Orthorhombic YPb2VO6 from first principles

The starting structure is that of PbZrO3 (Amm2), with Zr replaced by equal parts of Y and V in one ordered arrangement.

Structure relaxed by PBEsol in the program GPAW. Relaxed separately: the machine-learned potential PET-OMat-S.

Computing times, on virtual CPUs of a shared server
Method | k-points | One run
PBEsol (GPAW) | 4×6×6 | 2.9 min on 4 CPUs
PET-OMat-S | n/a | under 1 s on 1 CPU
One run is the wall time to compute the 10-atom cell from scratch, at fixed geometry with those k-points, plus any analysis of its bands, orbitals and charges, which differs between methods.

Spin-orbit coupling is left out of the properties listed below, though the crystal holds Pb. In PBEsol, the conduction edge lies off the points of symmetry and was only roughly located, which at times puts the electron mass 10% or more off.

data_YPb2VO6
_symmetry_space_group_name_H-M 'Amm2'
_symmetry_Int_Tables_number 38
_cell_length_a 7.506
_cell_length_b 6.191
_cell_length_c 6.563
_cell_angle_alpha 90
_cell_angle_beta 90
_cell_angle_gamma 90
loop_
_atom_site_label
_atom_site_fract_x
_atom_site_fract_y
_atom_site_fract_z
O1 0 0.2801 0.3043
O2 0.2883 0 0.5802
O3 0.5 0.2202 0.3108
V1 0.5 0 0.4594
Y1 0 0 0.5058
Pb1 0.242 0 0.929

Y has 6 O at 2.18 to 2.39 Å; V has 4 O at 1.68 to 1.78 Å; Pb has 5 O at 2.32 to 2.71 Å.

Property | PBEsol | PET-OMat-S
Band gap (eV) | 2.28 | n/a
Formation energy (eV/atom) | −2.207 | n/a
Volume per atom (Å³) | 15.25 | 16.21
Bulk modulus (GPa) | 68 | 56
Harmonic-mean electron mass (m_e) | 1.155 | n/a
Harmonic-mean hole mass (m_e) | 0.71 | n/a
Shear modulus (GPa) | 21 | 20
Debye temperature from elasticity (K) | 234 | 227
Highest TO phonon at Γ (cm⁻¹) | 823 | 821

In PBEsol the gap is indirect; the valence edge is mainly O p and Pb s.

At 0 K, PBEsol finds no imaginary vibration at the zone centre, though PET-OMat-S finds it unstable, with imaginary vibration in a supercell of 80 atoms (down to 67i cm⁻¹).